Computed properties of Pt2Si3 (P-4c2)

This crystal was built from Co2Si3 (P-4c2) by replacing Co by Pt.

How was it computed?
Structure relaxed by r2SCAN in the program VASP. Also run on that structure: the hybrid HSE06 (VASP) and N12 (VASP). Relaxed separately: PBEsol (VASP).

Computing times, on virtual CPUs of a shared Intel Xeon server
Method | k-points | One run
r2SCAN (VASP) | 6×6×4 | not given
r2SCAN (GPAW) | 6×6×4 | 7.6 min on 8 CPUs
PBEsol (VASP) | 6×6×4 | not given
N12 (VASP) | 6×6×4 | not given
HSE06 (VASP) | 6×6×4 | not given
One run is the wall time to compute the 20-atom cell from scratch, at fixed geometry with those k-points, plus any analysis of its bands, orbitals and charges, which differs between methods. HSE06 (VASP) takes its exact exchange from every second k-point along each axis.

A machine-learned potential finds that this structure, once disturbed, distorts and gains at least 195 meV per atom. HSE06 tends to make a metal's bands too wide and its moments too large, so a GGA is often nearer to measurement. N12 is a nonseparable gradient functional of the Minnesota family, fitted to molecules and solids. The density of states is a broadened average over interpolated bands, and can be 20% or more from the value at the Fermi level itself.

Where are the atoms?
Tetragonal, P-4c2 (No. 116), with a = 5.977 Å, c = 8.672 Å
Si 4e (0.341, 0.341, 1/4), 8j (0.675, 0.141, 0.104)
Pt 2a (0, 0, 1/4), 2d (1/2, 1/2, 0), 4i (0, 1/2, 0.135)

What does the calculation predict?
Property | Method and value
Formation energy (eV/atom) | r2SCAN gives −0.161, PBEsol gives −0.280
Volume per atom (Å³) | r2SCAN gives 15.49, PBEsol gives 15.30
Density of states within 0.4 eV of E_F (states/eV per atom) | r2SCAN gives 0.35, HSE06 gives 0.25, PBEsol gives 0.39, N12 gives 0.39

It has no band gap in r2SCAN, and the states at the Fermi level are mainly Pt d and Si p. It has none in HSE06 either. The machine-learned potential MACE-MPA-0 has no result, as it relaxes the crystal to another structure.

What has been measured?
A sample of this composition has been made, with a cell that fits P63/mmc (Tsaur, 1980).